Monoclinic W2SnMoSe4Te4 from first principles

This crystal was derived from WMoSe2Te2 (P3m1; itself made from WSe2 by substitution) by replacing 50% of the Mo by Sn in an ordered pattern.

VASP relaxed the cell in rev-vdW-DF2, with PBE PAW potentials (Se, Mo_sv, Sn_d, Te, W_sv), a 450 eV cutoff, Gaussian smearing of 0.1 eV.

Computing times, on virtual CPUs of a shared server
Method | k-points | One run
rev-vdW-DF2 (VASP) | 8×5×8 | 3.3 min on 12 CPUs
r2SCAN+rVV10 (VASP) | 8×5×8 | 10 min on 16 CPUs
One run is the wall time to compute the 12-atom cell from scratch, at fixed geometry with those k-points, plus any analysis of its bands, orbitals and charges, which differs between methods.

The density of states is a broadened average over interpolated bands, and can be 20% or more from the value at the Fermi level itself.

The crystal is monoclinic (Cm). Its primitive cell in POSCAR format:
W2SnMoSe4Te4
1.0
0 -3.4801 0
-6.0802 0 0.0046
3.9198 1.7401 -14.0134
Se Sn Mo Te W
4 1 1 4 2
Direct
0.0613 0.7108 0.1225
0.5616 0.2123 0.1232
0.9581 0.9058 0.9163
0.427 0.4307 0.8539
0.3957 0.9766 0.7915
0.8749 0.5646 0.7498
0.8093 0.8583 0.6186
0.3054 0.3625 0.6109
0.1847 0.8703 0.3694
0.6847 0.3715 0.3694
0.6186 0.6185 0.2372
0.1187 0.1179 0.2374

Method | Formation energy (eV/atom) | Volume per atom (Å³) | Density of states within 0.4 eV of E_F (states/eV per atom)
rev-vdW-DF2 | −0.167 | 24.70 | 0.24

It has no band gap in rev-vdW-DF2, and the states at the Fermi level are mainly Mo d and Te p.